Relaxed structures: SiO2

Hydrostatic pressure was applied to SiO2. The atoms and the lattice relaxed at each pressure.

SiO2 (P21), relaxed in SCAN+rVV10 (VASP):
{"group": "P2_1", "cell": {"a": 4.853, "b": 8.066, "c": 5.023, "beta": 118.8}, "sites": [["O", "2a", 0.079, 0.0063, 0.4355], ["O", "2a", 0.1519, 0.313, 0.3045], ["O", "2a", 0.2137, 0.0638, 0.9978], ["O", "2a", 0.3586, 0.6191, 0.4396], ["Si", "2a", 0.056, 0.5, 0.3281], ["Si", "2a", 0.2705, 0.1262, 0.3251]]}

SiO2 (P21), at 4 GPa, relaxed in PBEsol (our DFT code):
{"group": "P2_1", "cell": {"a": 4.615, "b": 7.846, "c": 4.878, "beta": 118.16}, "sites": [["O", "2a", 0.0902, 0.866, 0.4119], ["O", "2a", 0.1393, 0.1869, 0.2793], ["O", "2a", 0.2834, 0.9375, 0.9983], ["O", "2a", 0.3233, 0.5073, 0.4149], ["Si", "2a", 0.0245, 0.3731, 0.3224], ["Si", "2a", 0.2967, 0.0008, 0.32]]}

SiO2 (P21), at 4 GPa, relaxed in r2SCAN (our DFT code):
{"group": "P2_1", "cell": {"a": 4.606, "b": 7.819, "c": 4.873, "beta": 118.14}, "sites": [["O", "2a", 0.0922, 0.8671, 0.4143], ["O", "2a", 0.1401, 0.1869, 0.2809], ["O", "2a", 0.2805, 0.9374, 0.9983], ["O", "2a", 0.3237, 0.5063, 0.4172], ["Si", "2a", 0.0242, 0.3729, 0.3224], ["Si", "2a", 0.297, 0.0009, 0.3201]]}

SiO2 (P21), at 4 GPa, relaxed in SCAN+rVV10 (VASP):
{"group": "P2_1", "cell": {"a": 4.553, "b": 7.748, "c": 4.852, "beta": 117.94}, "sites": [["O", "2a", 0.1009, 0.9905, 0.4141], ["O", "2a", 0.1386, 0.3131, 0.2775], ["O", "2a", 0.2934, 0.0634, 0.999], ["O", "2a", 0.3142, 0.6353, 0.4159], ["Si", "2a", 0.0154, 0.4985, 0.3209], ["Si", "2a", 0.3047, 0.1276, 0.3194]]}

SiO2 (P21), at 8 GPa, relaxed in PBEsol (our DFT code):
{"group": "P2_1", "cell": {"a": 4.411, "b": 7.667, "c": 4.76, "beta": 117.51}, "sites": [["O", "2a", 0.0995, 0.858, 0.3983], ["O", "2a", 0.1297, 0.1869, 0.2604], ["O", "2a", 0.3008, 0.5153, 0.4018], ["O", "2a", 0.3291, 0.9376, 0.9978], ["Si", "2a", 0.002, 0.3718, 0.3181], ["Si", "2a", 0.3145, 0.002, 0.3151]]}

SiO2 (P21), at 8 GPa, relaxed in r2SCAN (our DFT code):
{"group": "P2_1", "cell": {"a": 4.421, "b": 7.652, "c": 4.765, "beta": 117.58}, "sites": [["O", "2a", 0.1007, 0.8597, 0.4021], ["O", "2a", 0.1313, 0.1869, 0.2636], ["O", "2a", 0.3024, 0.5136, 0.4046], ["O", "2a", 0.3229, 0.9377, 0.9983], ["Si", "2a", 0.0032, 0.3717, 0.318], ["Si", "2a", 0.3136, 0.002, 0.316]]}

SiO2 (P21), at 8 GPa, relaxed in SCAN+rVV10 (VASP):
{"group": "P2_1", "cell": {"a": 4.386, "b": 7.616, "c": 4.747, "beta": 117.49}, "sites": [["O", "2a", 0.1045, 0.8587, 0.4015], ["O", "2a", 0.1303, 0.1868, 0.2618], ["O", "2a", 0.2974, 0.5149, 0.4026], ["O", "2a", 0.3308, 0.9374, 0.9989], ["Si", "2a", 0.0015, 0.8712, 0.6833], ["Si", "2a", 0.3178, 0.0025, 0.3158]]}

SiO2 (P21), at 16 GPa, relaxed in PBEsol (our DFT code):
{"group": "P2_1", "cell": {"a": 4.148, "b": 7.479, "c": 4.63, "beta": 116.56}, "sites": [["O", "2a", 0.1112, 0.8503, 0.3862], ["O", "2a", 0.118, 0.1869, 0.2373], ["O", "2a", 0.2766, 0.5231, 0.3891], ["O", "2a", 0.3808, 0.9375, 0.9982], ["Si", "2a", 0.0241, 0.8699, 0.6886], ["Si", "2a", 0.3341, 0.0039, 0.3088]]}

SiO2 (P21), at 16 GPa, relaxed in r2SCAN (our DFT code):
{"group": "P2_1", "cell": {"a": 4.176, "b": 7.469, "c": 4.641, "beta": 116.75}, "sites": [["O", "2a", 0.1122, 0.9787, 0.3917], ["O", "2a", 0.1215, 0.3131, 0.2422], ["O", "2a", 0.2791, 0.6476, 0.3905], ["O", "2a", 0.3727, 0.0628, 0.0008], ["Si", "2a", 0.0217, 0.9963, 0.6895], ["Si", "2a", 0.3328, 0.13, 0.3115]]}

SiO2 (P21), at 16 GPa, relaxed in SCAN+rVV10 (VASP):
{"group": "P2_1", "cell": {"a": 4.14, "b": 7.445, "c": 4.627, "beta": 116.56}, "sites": [["O", "2a", 0.1152, 0.8516, 0.3897], ["O", "2a", 0.1196, 0.1869, 0.2404], ["O", "2a", 0.276, 0.5219, 0.3917], ["O", "2a", 0.3783, 0.9373, 0.9989], ["Si", "2a", 0.0255, 0.8694, 0.6889], ["Si", "2a", 0.3354, 0.0045, 0.3092]]}
